Relaxed structures: CaYZn4

In CaYZn4, every Ca atom was replaced by Mg, Sr or Ba. Each began in the structure of CaYZn4, and the atoms and the lattice relaxed within its symmetry.

CaYZn4 (Immm), relaxed in vdW-DF3-opt2 (Quantum ESPRESSO):
{"group": "Immm", "cell": {"a": 4.414, "b": 7.133, "c": 7.632}, "sites": [["Ca", "2a", 0, 0, 0], ["Y", "2d", 0, 0.5, 0], ["Zn", "8l", 0, 0.2391, 0.3328]]}

CaYZn4 (Immm), relaxed in HISS (our DFT code):
{"group": "Immm", "cell": {"a": 4.505, "b": 7.23, "c": 7.792}, "sites": [["Ca", "2a", 0, 0, 0], ["Y", "2d", 0, 0.5, 0], ["Zn", "8l", 0, 0.2384, 0.3324]]}

CaYZn4 (Immm), relaxed in HSE06 (our DFT code):
{"group": "Immm", "cell": {"a": 4.516, "b": 7.236, "c": 7.803}, "sites": [["Ca", "2a", 0, 0, 0], ["Y", "2d", 0, 0.5, 0], ["Zn", "8l", 0, 0.238, 0.3324]]}

CaYZn4 (Immm), relaxed in rev-vdW-DF2 (CP2K):
{"group": "Immm", "cell": {"a": 4.457, "b": 7.209, "c": 7.694}, "sites": [["Ca", "2a", 0, 0, 0], ["Y", "2d", 0, 0.5, 0], ["Zn", "8l", 0, 0.24, 0.333]]}

MgYZn4 (Immm), unstable to distortion according to a learned potential, relaxed in PBEsol (our DFT code):
{"group": "Immm", "cell": {"a": 4.407, "b": 6.576, "c": 7.489}, "sites": [["Mg", "2a", 0, 0, 0], ["Y", "2d", 0, 0.5, 0], ["Zn", "8l", 0, 0.246, 0.3332]]}

MgYZn4 (Immm), unstable to distortion according to a learned potential, relaxed in r2SCAN+SOC (our DFT code):
{"group": "Immm", "cell": {"a": 4.422, "b": 6.676, "c": 7.531}, "sites": [["Mg", "2a", 0, 0, 0], ["Y", "2d", 0, 0.5, 0], ["Zn", "8l", 0, 0.2465, 0.3334]]}

MgYZn4 (Immm), unstable to distortion according to a learned potential, relaxed in HISS (our DFT code):
{"group": "Immm", "cell": {"a": 4.479, "b": 6.679, "c": 7.639}, "sites": [["Mg", "2a", 0, 0, 0], ["Y", "2d", 0, 0.5, 0], ["Zn", "8l", 0, 0.2455, 0.3331]]}

MgYZn4 (Immm), unstable to distortion according to a learned potential, relaxed in HSE06 (our DFT code):
{"group": "Immm", "cell": {"a": 4.493, "b": 6.673, "c": 7.666}, "sites": [["Mg", "2a", 0, 0, 0], ["Y", "2d", 0, 0.5, 0], ["Zn", "8l", 0, 0.246, 0.3332]]}

MgYZn4 (Immm), unstable to distortion according to a learned potential, relaxed in rev-vdW-DF2 (CP2K):
{"group": "Immm", "cell": {"a": 4.477, "b": 6.685, "c": 7.57}, "sites": [["Mg", "2a", 0, 0, 0], ["Y", "2d", 0, 0.5, 0], ["Zn", "8l", 0, 0.2432, 0.3329]]}

SrYZn4 (Immm), unstable to distortion according to a learned potential, relaxed in PBEsol (our DFT code):
{"group": "Immm", "cell": {"a": 4.366, "b": 7.599, "c": 7.736}, "sites": [["Sr", "2a", 0, 0, 0], ["Y", "2d", 0, 0.5, 0], ["Zn", "8l", 0, 0.2306, 0.3334]]}

SrYZn4 (Immm), unstable to distortion according to a learned potential, relaxed in r2SCAN+SOC (our DFT code):
{"group": "Immm", "cell": {"a": 4.39, "b": 7.767, "c": 7.789}, "sites": [["Sr", "2a", 0, 0, 0], ["Y", "2c", 0, 0, 0.5], ["Zn", "8l", 0, 0.3331, 0.2315]]}

SrYZn4 (Immm), unstable to distortion according to a learned potential, relaxed in HISS (our DFT code):
{"group": "Immm", "cell": {"a": 4.482, "b": 7.659, "c": 7.932}, "sites": [["Sr", "2a", 0, 0, 0], ["Y", "2d", 0, 0.5, 0], ["Zn", "8l", 0, 0.2321, 0.3327]]}

SrYZn4 (Immm), unstable to distortion according to a learned potential, relaxed in HSE06 (our DFT code):
{"group": "Immm", "cell": {"a": 4.479, "b": 7.692, "c": 7.955}, "sites": [["Sr", "2a", 0, 0, 0], ["Y", "2d", 0, 0.5, 0], ["Zn", "8l", 0, 0.2307, 0.333]]}

SrYZn4 (Immm), unstable to distortion according to a learned potential, relaxed in rev-vdW-DF2 (CP2K):
{"group": "Immm", "cell": {"a": 4.429, "b": 7.671, "c": 7.834}, "sites": [["Sr", "2a", 0, 0, 0], ["Y", "2d", 0, 0.5, 0], ["Zn", "8l", 0, 0.233, 0.334]]}

BaYZn4 (Immm), relaxed in PBEsol (our DFT code):
{"group": "Immm", "cell": {"a": 4.148, "b": 8.032, "c": 8.204}, "sites": [["Ba", "2a", 0, 0, 0], ["Y", "2c", 0, 0, 0.5], ["Zn", "8l", 0, 0.335, 0.2135]]}

BaYZn4 (Immm), relaxed in vdW-DF3-opt2 (Quantum ESPRESSO):
{"group": "Immm", "cell": {"a": 4.057, "b": 8.246, "c": 8.309}, "sites": [["Ba", "2a", 0, 0, 0], ["Y", "2c", 0, 0, 0.5], ["Zn", "8l", 0, 0.3352, 0.2083]]}

BaYZn4 (Immm), relaxed in r2SCAN+SOC (our DFT code):
{"group": "Immm", "cell": {"a": 4.068, "b": 8.205, "c": 8.539}, "sites": [["Ba", "2a", 0, 0, 0], ["Y", "2c", 0, 0, 0.5], ["Zn", "8l", 0, 0.3352, 0.2105]]}

BaYZn4 (Immm), relaxed in HISS (our DFT code) (doubtful: it relaxed to a cell whose proportions differ from the given one's by over 8%):
{"group": "Immm", "cell": {"a": 4.389, "b": 8.035, "c": 8.266}, "sites": [["Ba", "2a", 0, 0, 0], ["Y", "2c", 0, 0, 0.5], ["Zn", "8l", 0, 0.3329, 0.221]]}

BaYZn4 (Immm), relaxed in HSE06 (our DFT code) (doubtful: it relaxed to a cell whose proportions differ from the given one's by over 8%):
{"group": "Immm", "cell": {"a": 4.38, "b": 8.072, "c": 8.288}, "sites": [["Ba", "2a", 0, 0, 0], ["Y", "2c", 0, 0, 0.5], ["Zn", "8l", 0, 0.3333, 0.2189]]}

BaYZn4 (Immm), relaxed in rev-vdW-DF2 (CP2K):
{"group": "Immm", "cell": {"a": 4.126, "b": 8.281, "c": 8.42}, "sites": [["Ba", "2a", 0, 0, 0], ["Y", "2c", 0, 0, 0.5], ["Zn", "8l", 0, 0.3364, 0.2101]]}

BaYZn4 (Immm), held on the lattice of CaYZn4, relaxed in r2SCAN (our DFT code):
{"group": "Immm", "cell": {"a": 4.426, "b": 7.276, "c": 7.659}, "sites": [["Ba", "2a", 0, 0, 0], ["Y", "2d", 0, 0.5, 0], ["Zn", "8l", 0, 0.227, 0.3317]]}

BaYZn4 (Immm), held on the lattice of CaYZn4, relaxed in PBEsol (our DFT code):
{"group": "Immm", "cell": {"a": 4.401, "b": 7.137, "c": 7.61}, "sites": [["Ba", "2a", 0, 0, 0], ["Y", "2d", 0, 0.5, 0], ["Zn", "8l", 0, 0.2261, 0.3322]]}

BaYZn4 (Immm), held on the lattice of CaYZn4, relaxed in r2SCAN+SOC (our DFT code):
{"group": "Immm", "cell": {"a": 4.426, "b": 7.272, "c": 7.659}, "sites": [["Ba", "2a", 0, 0, 0], ["Y", "2d", 0, 0.5, 0], ["Zn", "8l", 0, 0.2272, 0.3317]]}

BaYZn4 (Immm), held on the lattice of CaYZn4, relaxed in HISS (our DFT code):
{"group": "Immm", "cell": {"a": 4.504, "b": 7.225, "c": 7.794}, "sites": [["Ba", "2a", 0, 0, 0], ["Y", "2d", 0, 0.5, 0], ["Zn", "8l", 0, 0.2316, 0.3314]]}

BaYZn4 (Immm), held on the lattice of CaYZn4, relaxed in HSE06 (our DFT code):
{"group": "Immm", "cell": {"a": 4.516, "b": 7.234, "c": 7.804}, "sites": [["Ba", "2a", 0, 0, 0], ["Y", "2d", 0, 0.5, 0], ["Zn", "8l", 0, 0.2301, 0.3318]]}

BaYZn4 (Immm), held on the lattice of CaYZn4, relaxed in rev-vdW-DF2 (CP2K):
{"group": "Immm", "cell": {"a": 4.457, "b": 7.212, "c": 7.693}, "sites": [["Ba", "2a", 0, 0, 0], ["Y", "2d", 0, 0.5, 0], ["Zn", "8l", 0, 0.2257, 0.333]]}
